Relaxed structures: TiTaNbC3

One point defect at a time was put into TiTaNbC3: C vacancy (site 3 of 6); Ta vacancy (site 1 of 2). The perfect cell has 48 atoms. Its lattice was held, and the atoms relaxed.

TiTaNbC3 (P3m1), relaxed in r2SCAN (VASP):
{"group": "P3m1", "cell": {"a": 3.136, "c": 15.338}, "sites": [["C", "1a", 0, 0, 0.2517], ["C", "1a", 0, 0, 0.7461], ["C", "1b", "1/3", "2/3", 0.0847], ["C", "1b", "1/3", "2/3", 0.5837], ["C", "1c", "2/3", "1/3", 0.4218], ["C", "1c", "2/3", "1/3", 0.9126], ["Nb", "1a", 0, 0, 0.9984], ["Nb", "1b", "1/3", "2/3", 0.3381], ["Ta", "1b", "1/3", "2/3", 0.8291], ["Ta", "1c", "2/3", "1/3", 0.168], ["Ti", "1a", 0, 0, 0.5031], ["Ti", "1c", "2/3", "1/3", 0.6627]]}

TiTaNbC3 (P3m1), relaxed in PBEsol (GPAW):
{"group": "P3m1", "cell": {"a": 3.114, "c": 15.22}, "sites": [["C", "1a", 0, 0, 0.2525], ["C", "1a", 0, 0, 0.7452], ["C", "1b", "1/3", "2/3", 0.0843], ["C", "1b", "1/3", "2/3", 0.5835], ["C", "1c", "2/3", "1/3", 0.4221], ["C", "1c", "2/3", "1/3", 0.9129], ["Nb", "1a", 0, 0, 0.9985], ["Nb", "1b", "1/3", "2/3", 0.3384], ["Ta", "1b", "1/3", "2/3", 0.8288], ["Ta", "1c", "2/3", "1/3", 0.1681], ["Ti", "1a", 0, 0, 0.5031], ["Ti", "1c", "2/3", "1/3", 0.6627]]}

A neutral C vacancy (site 3 of 6) in TiTaNbC3 (P3m1), 48-atom cell, relaxed in r2SCAN (VASP):
{"group": "P3m1", "cell": {"a": 6.272, "c": 15.338}, "sites": [["C", "1a", 0, 0, 0.9154], ["C", "1b", "1/3", "2/3", 0.2558], ["C", "1b", "1/3", "2/3", 0.7484], ["C", "1c", "2/3", "1/3", 0.0872], ["C", "1c", "2/3", "1/3", 0.5765], ["C", "3d", 0.1656, 0.3311, 0.5771], ["C", "3d", 0.1665, 0.3329, 0.0876], ["C", "3d", 0.3315, 0.1657, 0.2549], ["C", "3d", 0.3329, 0.1665, 0.7481], ["C", "3d", 0.5, 0, 0.4163], ["C", "3d", 0.5, 0, 0.9153], ["Nb", "1a", 0, 0, 0.658], ["Nb", "1b", "1/3", "2/3", 0.9994], ["Nb", "3d", 0.0011, 0.5005, 0.662], ["Nb", "3d", 0.3317, 0.1659, 0.0016], ["Ta", "1a", 0, 0, 0.1746], ["Ta", "1c", "2/3", "1/3", 0.8339], ["Ta", "3d", 0.166, 0.3321, 0.8319], ["Ta", "3d", 0.5005, 0.001, 0.1711], ["Ti", "1b", "1/3", "2/3", 0.4956], ["Ti", "1c", "2/3", "1/3", 0.3387], ["Ti", "3d", 0.1741, 0.3482, 0.334], ["Ti", "3d", 0.3479, 0.174, 0.5001]]}

A neutral C vacancy (site 3 of 6) in TiTaNbC3 (P3m1), 48-atom cell, relaxed in PBEsol (GPAW):
{"group": "P3m1", "cell": {"a": 6.229, "c": 15.22}, "sites": [["C", "1a", 0, 0, 0.9158], ["C", "1b", "1/3", "2/3", 0.2562], ["C", "1b", "1/3", "2/3", 0.7477], ["C", "1c", "2/3", "1/3", 0.0869], ["C", "1c", "2/3", "1/3", 0.5765], ["C", "3d", 0.1657, 0.3314, 0.5769], ["C", "3d", 0.1664, 0.3328, 0.0872], ["C", "3d", 0.3317, 0.1658, 0.2557], ["C", "3d", 0.3329, 0.1664, 0.7474], ["C", "3d", 0.5, 0, 0.4165], ["C", "3d", 0.5, 0, 0.9158], ["Nb", "1a", 0, 0, 0.6584], ["Nb", "1b", "1/3", "2/3", 0], ["Nb", "3d", 0.001, 0.5005, 0.6617], ["Nb", "3d", 0.3322, 0.1661, 0.0014], ["Ta", "1a", 0, 0, 0.1743], ["Ta", "1c", "2/3", "1/3", 0.8331], ["Ta", "3d", 0.1662, 0.3323, 0.832], ["Ta", "3d", 0.5005, 0.001, 0.1714], ["Ti", "1b", "1/3", "2/3", 0.4957], ["Ti", "1c", "2/3", "1/3", 0.3386], ["Ti", "3d", 0.1738, 0.3476, 0.3342], ["Ti", "3d", 0.3474, 0.1737, 0.5]]}

A neutral Ta vacancy (site 1 of 2) in TiTaNbC3 (P3m1), 48-atom cell, relaxed in r2SCAN (VASP):
{"group": "P3m1", "cell": {"a": 6.272, "c": 15.338}, "sites": [["C", "1a", 0, 0, 0.4146], ["C", "1a", 0, 0, 0.9171], ["C", "1b", "1/3", "2/3", 0.253], ["C", "1b", "1/3", "2/3", 0.7486], ["C", "1c", "2/3", "1/3", 0.0885], ["C", "1c", "2/3", "1/3", 0.5785], ["C", "3d", 0.001, 0.5005, 0.417], ["C", "3d", 0.1665, 0.3329, 0.5783], ["C", "3d", 0.1704, 0.3407, 0.0843], ["C", "3d", 0.3335, 0.1667, 0.7484], ["C", "3d", 0.3435, 0.1718, 0.2552], ["C", "3d", 0.5007, 0.0015, 0.9162], ["Nb", "1a", 0, 0, 0.6621], ["Nb", "1b", "1/3", "2/3", 0.9977], ["Nb", "3d", 0.3267, 0.1634, 0.006], ["Nb", "3d", 0.5001, 0.0002, 0.6627], ["Ta", "1c", "2/3", "1/3", 0.8338], ["Ta", "3d", 0.1662, 0.3323, 0.8317], ["Ta", "3d", 0.5017, 0.0034, 0.1726], ["Ti", "1b", "1/3", "2/3", 0.4946], ["Ti", "1c", "2/3", "1/3", 0.3381], ["Ti", "3d", 0.1637, 0.3273, 0.3326], ["Ti", "3d", 0.333, 0.1665, 0.4957]]}

A neutral Ta vacancy (site 1 of 2) in TiTaNbC3 (P3m1), 48-atom cell, relaxed in PBEsol (GPAW):
{"group": "P3m1", "cell": {"a": 6.229, "c": 15.22}, "sites": [["C", "1a", 0, 0, 0.415], ["C", "1a", 0, 0, 0.9175], ["C", "1b", "1/3", "2/3", 0.254], ["C", "1b", "1/3", "2/3", 0.7478], ["C", "1c", "2/3", "1/3", 0.088], ["C", "1c", "2/3", "1/3", 0.5781], ["C", "3d", 0.0007, 0.5003, 0.4167], ["C", "3d", 0.1666, 0.3331, 0.5778], ["C", "3d", 0.1692, 0.3384, 0.085], ["C", "3d", 0.3335, 0.1668, 0.7477], ["C", "3d", 0.3409, 0.1704, 0.2552], ["C", "3d", 0.5005, 0.0011, 0.9168], ["Nb", "1a", 0, 0, 0.6618], ["Nb", "1b", "1/3", "2/3", 0.9985], ["Nb", "3d", 0.328, 0.164, 0.0053], ["Nb", "3d", 0.5, 0.0001, 0.6623], ["Ta", "1c", "2/3", "1/3", 0.8334], ["Ta", "3d", 0.1663, 0.3326, 0.832], ["Ta", "3d", 0.5013, 0.0027, 0.1726], ["Ti", "1b", "1/3", "2/3", 0.4951], ["Ti", "1c", "2/3", "1/3", 0.3383], ["Ti", "3d", 0.1642, 0.3284, 0.3332], ["Ti", "3d", 0.3326, 0.1663, 0.4958]]}
